Relaxed structures: BaAuAl2Ge

In BaAuAl2Ge, one Ge atom in 5 was replaced by Si, As or Sb. All runs used one cell of 25 atoms, in which the atoms and the lattice relaxed.

BaAuAl2Ge (I4mm), relaxed in HSE06:
{"group": "I4mm", "cell": {"a": 4.441, "c": 11.331}, "sites": [["Al", "4b", 0, 0.5, 0.2547], ["Au", "2a", 0, 0, 0.6401], ["Ba", "2a", 0, 0, 0.9989], ["Ge", "2a", 0, 0, 0.3972]]}

Si substituting for Ge in BaAuAl2Ge (I4mm), 1 in 5, relaxed in r2SCAN:
{"group": "I4", "cell": {"a": 9.931, "c": 11.317}, "sites": [["Al", "4b", 0, 0.5, 0.4458], ["Al", "8c", 0.0981, 0.8037, 0.943], ["Al", "8c", 0.0992, 0.8013, 0.4473], ["Au", "2a", 0, 0, 0.5658], ["Au", "8c", 0.0999, 0.2991, 0.0575], ["Ba", "2a", 0, 0, 0.2007], ["Ba", "8c", 0.1003, 0.3013, 0.6999], ["Ge", "8c", 0.1009, 0.2996, 0.3052], ["Si", "2a", 0, 0, 0.8016]]}

Si substituting for Ge in BaAuAl2Ge (I4mm), 1 in 5, relaxed in PBEsol:
{"group": "I4", "cell": {"a": 9.888, "c": 11.083}, "sites": [["Al", "4b", 0, 0.5, 0.4456], ["Al", "8c", 0.0982, 0.8037, 0.943], ["Al", "8c", 0.0995, 0.8009, 0.4468], ["Au", "2a", 0, 0, 0.5665], ["Au", "8c", 0.0998, 0.2992, 0.0598], ["Ba", "2a", 0, 0, 0.2029], ["Ba", "8c", 0.1002, 0.3008, 0.7019], ["Ge", "8c", 0.1007, 0.2998, 0.3016], ["Si", "2a", 0, 0, 0.7987]]}

Si substituting for Ge in BaAuAl2Ge (I4mm), 1 in 5, relaxed in HSE06:
{"group": "I4", "cell": {"a": 9.919, "c": 11.288}, "sites": [["Al", "4b", 0, 0.5, 0.4453], ["Al", "8c", 0.0983, 0.8035, 0.9428], ["Al", "8c", 0.0994, 0.801, 0.4466], ["Au", "2a", 0, 0, 0.5665], ["Au", "8c", 0.0998, 0.2991, 0.0594], ["Ba", "2a", 0, 0, 0.2017], ["Ba", "8c", 0.1001, 0.3008, 0.701], ["Ge", "8c", 0.1007, 0.2997, 0.3031], ["Si", "2a", 0, 0, 0.8006]]}

As substituting for Ge in BaAuAl2Ge (I4mm), 1 in 5, relaxed in r2SCAN:
{"group": "I4", "cell": {"a": 9.994, "c": 11.274}, "sites": [["Al", "4b", 0, 0.5, 0.4462], ["Al", "8c", 0.101, 0.7972, 0.4443], ["Al", "8c", 0.1022, 0.7959, 0.9502], ["As", "2a", 0, 0, 0.8108], ["Au", "2a", 0, 0, 0.5474], ["Au", "8c", 0.0995, 0.2999, 0.0579], ["Ba", "2a", 0, 0, 0.1994], ["Ba", "8c", 0.0982, 0.2973, 0.7002], ["Ge", "8c", 0.0992, 0.3002, 0.3028]]}

As substituting for Ge in BaAuAl2Ge (I4mm), 1 in 5, relaxed in PBEsol:
{"group": "I4", "cell": {"a": 9.949, "c": 11.027}, "sites": [["Al", "4b", 0, 0.5, 0.4457], ["Al", "8c", 0.1004, 0.7989, 0.4448], ["Al", "8c", 0.1018, 0.7965, 0.9485], ["As", "2a", 0, 0, 0.8035], ["Au", "2a", 0, 0, 0.5554], ["Au", "8c", 0.0998, 0.2997, 0.0591], ["Ba", "2a", 0, 0, 0.2013], ["Ba", "8c", 0.0985, 0.2984, 0.7024], ["Ge", "8c", 0.0993, 0.2996, 0.3002]]}

As substituting for Ge in BaAuAl2Ge (I4mm), 1 in 5, relaxed in HSE06:
{"group": "I4", "cell": {"a": 9.99, "c": 11.215}, "sites": [["Al", "4b", 0, 0.5, 0.4458], ["Al", "8c", 0.1005, 0.7981, 0.4444], ["Al", "8c", 0.1019, 0.7963, 0.9493], ["As", "2a", 0, 0, 0.8069], ["Au", "2a", 0, 0, 0.5525], ["Au", "8c", 0.0998, 0.2997, 0.059], ["Ba", "2a", 0, 0, 0.2002], ["Ba", "8c", 0.0983, 0.298, 0.7013], ["Ge", "8c", 0.0994, 0.2998, 0.3012]]}

Sb substituting for Ge in BaAuAl2Ge (I4mm), 1 in 5, relaxed in r2SCAN:
{"group": "I4", "cell": {"a": 10.065, "c": 11.3}, "sites": [["Al", "4b", 0, 0.5, 0.4466], ["Al", "8c", 0.1003, 0.7993, 0.4448], ["Al", "8c", 0.1067, 0.7862, 0.9521], ["Au", "2a", 0, 0, 0.5488], ["Au", "8c", 0.1009, 0.3011, 0.0567], ["Ba", "2a", 0, 0, 0.196], ["Ba", "8c", 0.1, 0.3023, 0.7006], ["Ge", "8c", 0.0979, 0.2989, 0.3027], ["Sb", "2a", 0, 0, 0.8058]]}

Sb substituting for Ge in BaAuAl2Ge (I4mm), 1 in 5, relaxed in PBEsol:
{"group": "I4", "cell": {"a": 10.015, "c": 11.075}, "sites": [["Al", "4b", 0, 0.5, 0.4459], ["Al", "8c", 0.1, 0.7991, 0.4441], ["Al", "8c", 0.1064, 0.7868, 0.9518], ["Au", "2a", 0, 0, 0.5505], ["Au", "8c", 0.1009, 0.3013, 0.0588], ["Ba", "2a", 0, 0, 0.1981], ["Ba", "8c", 0.1, 0.302, 0.7026], ["Ge", "8c", 0.0981, 0.2989, 0.2995], ["Sb", "2a", 0, 0, 0.8038]]}

Sb substituting for Ge in BaAuAl2Ge (I4mm), 1 in 5, relaxed in HSE06:
{"group": "I4", "cell": {"a": 10.058, "c": 11.254}, "sites": [["Al", "4b", 0, 0.5, 0.446], ["Al", "8c", 0.0999, 0.7991, 0.4442], ["Al", "8c", 0.1064, 0.7868, 0.9519], ["Au", "2a", 0, 0, 0.5505], ["Au", "8c", 0.101, 0.3014, 0.0584], ["Ba", "2a", 0, 0, 0.1973], ["Ba", "8c", 0.1001, 0.3022, 0.7015], ["Ge", "8c", 0.0981, 0.299, 0.3008], ["Sb", "2a", 0, 0, 0.8047]]}
